Crystal record: Mg6Ni16Ge7 (Fm-3m)

The starting structure is Materials Project mp-21725.

Method
VASP relaxed the atoms and the lattice in PBE, with PBE PAW potentials (Mg, Ni_pv, Ge_d), a 520 eV cutoff, Gaussian smearing of 0.1 eV and 4×4×4 k-points along the computed cell's own vectors. The spins are collinear and spin–orbit coupling is left out, so no moment has an orbital part. An atom's moment is the part within a sphere round it, so the atoms' moments needn't add up to the cell's.

Computing times, on virtual CPUs of a shared server
Method | k-points | Work | Runs | Total CPU time
PBE (VASP) | 4×4×4 | 1 cell of 29 atoms, relaxed | 2 | 84 min
A total includes any relaxation, mostly from another method's geometry, and further runs for band edges, spin states, other properties or references, whose cells and meshes can differ.

The PBE formation energy is against the pure elements, each relaxed by the same method, and has no fitted corrections. In a test on known compounds, such values lay typically 0.05 eV per atom from measured enthalpies, and over 0.18 in one case of ten. It doesn't show whether the crystal is stable against other compounds.

Results
Property | Method and value
Net spin moment of the 29-atom cell | PBE gives 0.00 μB
Formation energy | PBE gives −0.380 eV/atom
Volume | PBE gives 13.22 Å³ per atom

In PBE the state given has no atom with a moment of 0.1 μB or more, and no gap or one of under 0.1 eV. Its spins started with sizes of 1.5 μB on Ni. The crystal was relaxed from a start with parallel spins. No antiparallel start was tried, and one might keep its moments. The relaxation kept the symmetry of the atoms and their starting spins. Any distortions of under 0.02 Å were then averaged out.

Structure
The crystal is cubic, Fm-3m (No. 225), with a = 11.533 Å. These and the sites are of the conventional cell, and the computed one has 29 atoms.

Element | Site | Position | Spin moment in PBE (μB)
Mg | 24e | 0, 0, 0.2959 | 0.00
Ni | 32f | 0.1686, 0.1686, 0.3314 | 0.00
Ni | 32f | 0.1184, 0.1184, 0.1184 | 0.00
Ge | 4a | 0, 0, 0 | 0.00
Ge | 24d | 0, 1/4, 1/4 | 0.00

Experiment
The measured lattice constant a is 11.532 Å (quoted by Pavlyuk et al., 2024), while PBE gives 11.533 Å.